Relaxed structures: Cd2SeTe

One point defect at a time was put into strained Cd2SeTe: Te vacancy; Cd-on-Te antisite. The perfect cell has 36 atoms. Its lattice was held, and the atoms relaxed.

Cd2SeTe (P3m1), under +1.5% of biaxial strain in the (0001) plane, relaxed in PBE (VASP):
{"group": "P3m1", "cell": {"a": 4.585, "c": 7.351}, "sites": [["Cd", "1a", 0, 0, 0.4864], ["Cd", "1c", "2/3", "1/3", 0.0161], ["Se", "1a", 0, 0, 0.1203], ["Te", "1c", "2/3", "1/3", 0.6255]]}

A neutral Te vacancy in Cd2SeTe (P3m1), under +1.5% of biaxial strain in the (0001) plane, 36-atom cell, relaxed in PBE (VASP):
{"group": "R3m", "cell": {"a": 13.756, "c": 22.052}, "sites": [["Cd", "3a", 0, 0, 0.2273], ["Cd", "3a", 0, 0, 0.5521], ["Cd", "3a", 0, 0, 0.9294], ["Cd", "9b", 0.0795, 0.1591, 0.7184], ["Cd", "9b", 0.1035, 0.5517, 0.7212], ["Cd", "9b", 0.1055, 0.5528, 0.0503], ["Cd", "18c", 0.0018, 0.3293, 0.5584], ["Se", "9b", 0.1077, 0.2153, 0.5965], ["Se", "9b", 0.1081, 0.554, 0.5976], ["Se", "9b", 0.1091, 0.5546, 0.9268], ["Te", "3a", 0, 0, 0.0954], ["Te", "3a", 0, 0, 0.4232], ["Te", "18c", 0.0044, 0.3202, 0.7618]]}

A neutral Cd-on-Te antisite in Cd2SeTe (P3m1), under +1.5% of biaxial strain in the (0001) plane, 36-atom cell, spin-polarized, relaxed in PBE (VASP):
{"group": "R3m", "cell": {"a": 13.756, "c": 22.052}, "sites": [["Cd", "3a", 0, 0, 0.2281], ["Cd", "3a", 0, 0, 0.5595], ["Cd", "3a", 0, 0, 0.771], ["Cd", "3a", 0, 0, 0.8974], ["Cd", "9b", 0.1077, 0.5539, 0.3775], ["Cd", "9b", 0.1085, 0.5543, 0.7207], ["Cd", "9b", 0.1109, 0.5555, 0.0499], ["Cd", "18c", 0.0038, 0.3338, 0.8954], ["Se", "9b", 0.1075, 0.5537, 0.5996], ["Se", "9b", 0.1108, 0.5554, 0.2579], ["Se", "9b", 0.111, 0.5555, 0.9282], ["Te", "3a", 0, 0, 0.098], ["Te", "3a", 0, 0, 0.4291], ["Te", "18c", 0.0053, 0.338, 0.4314]]}
